Computed properties of BaFe2As4O14 (C2/c)

BaFe2As4O14 was modelled from BaFe2P4O14 (C2/c) by replacing P by As.

We optimised the atoms and lattice with plane-wave PBEsol in our DFT code, keeping the symmetry. We then ran the hybrid HSE06 (our DFT code) on the result. For comparison we relaxed it with the machine-learned potential MACE-MPA-0.

Computing times, on virtual CPUs of a shared AMD EPYC server
Method | k-points | One run
PBEsol (our DFT code) | 5×5×4 | 3 min on 6 CPUs
r2SCAN (VASP) | 5×5×4 | not given
HLE17 (VASP) | 5×5×4 | not given
HSE06 (our DFT code) | 3×3×2 | 1.9 min on 12 CPUs
DD-r2SCANH (VASP) | 3×3×2 | not given
MACE-MPA-0 | n/a | under 1 s on 1 CPU
PBEsol+DMFT (w2dynamics) | 4×4×4 | not given
One run is the wall time to compute the 42-atom cell from scratch, at fixed geometry with those k-points, plus any analysis of its bands, orbitals and charges, which differs between methods. One run of DD-r2SCANH (VASP) leaves out the run for its permittivity. DMFT's k-points and times are for primitive cells, which can have fewer atoms, and one run covers its bands and all the iterations of its loop.

Bulk BaFe2As4O14 was computed with parallel spins. At its relaxed geometry under PBEsol, the lower of two antiparallel starts ends about 30 meV per magnetic atom lower, so the moment, gap and stability given are not the ground state's.

data_BaFe2As4O14
_symmetry_space_group_name_H-M 'C2/c'
_symmetry_Int_Tables_number 15
_cell_length_a 10.991
_cell_length_b 10.687
_cell_length_c 9.975
_cell_angle_alpha 90
_cell_angle_beta 101.88
_cell_angle_gamma 90
loop_
_atom_site_label
_atom_site_fract_x
_atom_site_fract_y
_atom_site_fract_z
O1 0.1154 0.4139 0.1572
O2 0.4523 0.4115 0.1092
O3 0.1743 0.0648 0.2035
O4 0.0662 0.1731 0.3962
O5 0.3023 0.3105 0.3256
O6 0.4985 0.1663 0.0892
O7 0.3409 0.0208 0.56
As1 0.2173 0.4534 0.3001
As2 0.0526 0.1907 0.5595
Fe1 0 0.0543 0.25
Fe2 0 0.5 0
Ba1 0.25 0.25 0

Property | Method and value
Band gap (eV) | PBEsol gives 0.73, HSE06 gives 3.84
Formation energy (eV/atom) | PBEsol gives −1.433
Spin moment per atom (μB) | PBEsol gives 0.48, HSE06 gives 0.48
Volume per atom (Å³) | PBEsol gives 13.65, MACE-MPA-0 gives 14.71

In PBEsol the valence edge is mainly O p and Fe d; the conduction edge is mainly Fe d. Dynamical mean-field theory (PBEsol+DMFT in w2dynamics; U = 7.2 eV and J = 0.82 eV on Fe d; a static U of 2 eV on As p and 8 eV on O p) describes the paramagnet at 600 K. Such results depend on U and J, and a gap is typically 0.6 eV off. The paramagnet is an insulator, whose states are 44% Fe d just below the gap and 18% just above. It has a gap of about 3.8 eV and unscreened d moments of up to 4.7 μB.

At 0 K, MACE-MPA-0 finds no imaginary vibration at the zone centre.